Relaxed structures: ThRu2Ge2

A uniaxial stress strained ThRu2Ge2 along [110]. Positive strain is tensile. Indices refer to the conventional cell of the ordered crystal (I4/mmm). The atoms and the rest of the lattice relaxed, so that the only stress is the imposed one.

ThRu2Ge2 (I4/mmm), -0.8% uniaxial strain along [110], relaxed in r2SCAN:
{"group": "Fmmm", "cell": {"a": 6.014, "b": 6.071, "c": 9.948}, "sites": [["Ge", "8i", 0, 0, 0.3687], ["Ru", "8f", 0.25, 0.25, 0.25], ["Th", "4a", 0, 0, 0]]}

ThRu2Ge2 (I4/mmm), -0.8% uniaxial strain along [110], relaxed in PBEsol:
{"group": "Fmmm", "cell": {"a": 5.961, "b": 6.017, "c": 9.915}, "sites": [["Ge", "8i", 0, 0, 0.3702], ["Ru", "8f", 0.25, 0.25, 0.25], ["Th", "4a", 0, 0, 0]]}

ThRu2Ge2 (I4/mmm), +0.8% uniaxial strain along [110], relaxed in r2SCAN:
{"group": "Fmmm", "cell": {"a": 6.054, "b": 6.111, "c": 9.893}, "sites": [["Ge", "8i", 0, 0, 0.3682], ["Ru", "8f", 0.25, 0.25, 0.25], ["Th", "4a", 0, 0, 0]]}

ThRu2Ge2 (I4/mmm), +0.8% uniaxial strain along [110], relaxed in PBEsol:
{"group": "Fmmm", "cell": {"a": 6.0, "b": 6.057, "c": 9.858}, "sites": [["Ge", "8i", 0, 0, 0.3696], ["Ru", "8f", 0.25, 0.25, 0.25], ["Th", "4a", 0, 0, 0]]}

ThRu2Ge2 (I4/mmm), +1.6% uniaxial strain along [110], relaxed in r2SCAN:
{"group": "Fmmm", "cell": {"a": 6.046, "b": 6.16, "c": 9.867}, "sites": [["Ge", "8i", 0, 0, 0.3679], ["Ru", "8f", 0.25, 0.25, 0.25], ["Th", "4a", 0, 0, 0]]}

ThRu2Ge2 (I4/mmm), +1.6% uniaxial strain along [110], relaxed in PBEsol:
{"group": "Fmmm", "cell": {"a": 5.992, "b": 6.105, "c": 9.831}, "sites": [["Ge", "8i", 0, 0, 0.3693], ["Ru", "8f", 0.25, 0.25, 0.25], ["Th", "4a", 0, 0, 0]]}

ThRu2Ge2 (I4/mmm), +1.6% uniaxial strain along [110], other dimensions held, relaxed in r2SCAN:
{"group": "Fmmm", "cell": {"a": 6.063, "b": 6.16, "c": 9.92}, "sites": [["Ge", "8i", 0, 0, 0.3675], ["Ru", "8f", 0.25, 0.25, 0.25], ["Th", "4a", 0, 0, 0]]}

ThRu2Ge2 (I4/mmm), +1.6% uniaxial strain along [110], other dimensions held, relaxed in PBEsol:
{"group": "Fmmm", "cell": {"a": 6.009, "b": 6.105, "c": 9.886}, "sites": [["Ge", "8i", 0, 0, 0.369], ["Ru", "8f", 0.25, 0.25, 0.25], ["Th", "4a", 0, 0, 0]]}
